Crystal record: CuAlO2 (C2)

CuAlO2 was modelled from CuGaO2 (I-42d) by rearranging the Cu and Ga atoms into a pattern of space group I-4, then replacing Ga by Al.

How was it computed?
PBEsol: plane-wave DFT (VASP), gave the structure
HSE06: hybrid DFT (VASP), at the PBEsol geometry
r2SCAN: meta-GGA DFT (VASP), at the PBEsol geometry
HLE17: meta-GGA DFT (VASP), at the PBEsol geometry

Computing times, on virtual CPUs of a shared AMD EPYC server
Method | k-points | One run
PBEsol (VASP) | 9×9×12 | 2.9 min on 4 CPUs
r2SCAN (VASP) | 9×9×12 | 8.6 min on 6 CPUs
HLE17 (VASP) | 9×9×12 | 8.9 min on 6 CPUs
HSE06 (VASP) | 5×5×6 | 51 min on 16 CPUs
One run is the wall time to compute the 8-atom cell from scratch, at fixed geometry with those k-points, plus any analysis of its bands, orbitals and charges, which differs between methods.

HLE17 is the meta-GGA TPSS with its exchange raised by a quarter and its correlation halved, for band gaps.

Where are the atoms?
Monoclinic, C2 (No. 5), with a = 6.386 Å, b = 8.545 Å, c = 4.364 Å, β = 132.9°
O 4c (0.181, 0.130, 0.432), 4c (0.248, 0.878, 0.051)
Cu 2b (0, 0.707, 1/2), 2a (0, 0.515, 0)
Al 2a (0, 0.999, 0), 2b (0, 0.261, 1/2)

Al has 4 O at 1.77 to 1.78 Å; Cu has 4 O at 1.96 to 2.29 Å.

What is known of its stability?
The machine-learned potential MACE-MPA-0 relaxes the crystal into a higher symmetry, or very nearly so.

What does the calculation predict?
Property | Method and value
Band gap (eV) | PBEsol gives 0.24, HSE06 gives 1.81, r2SCAN gives 0.50, HLE17 gives 1.18
Formation energy (eV/atom) | PBEsol gives −1.947
Volume per atom (Å³) | PBEsol gives 10.90
Harmonic-mean electron mass (m_e) | r2SCAN gives 0.553

What has been measured?
A sample of this composition has been made, with a cell that fits R-3m (Kang et al., 2024).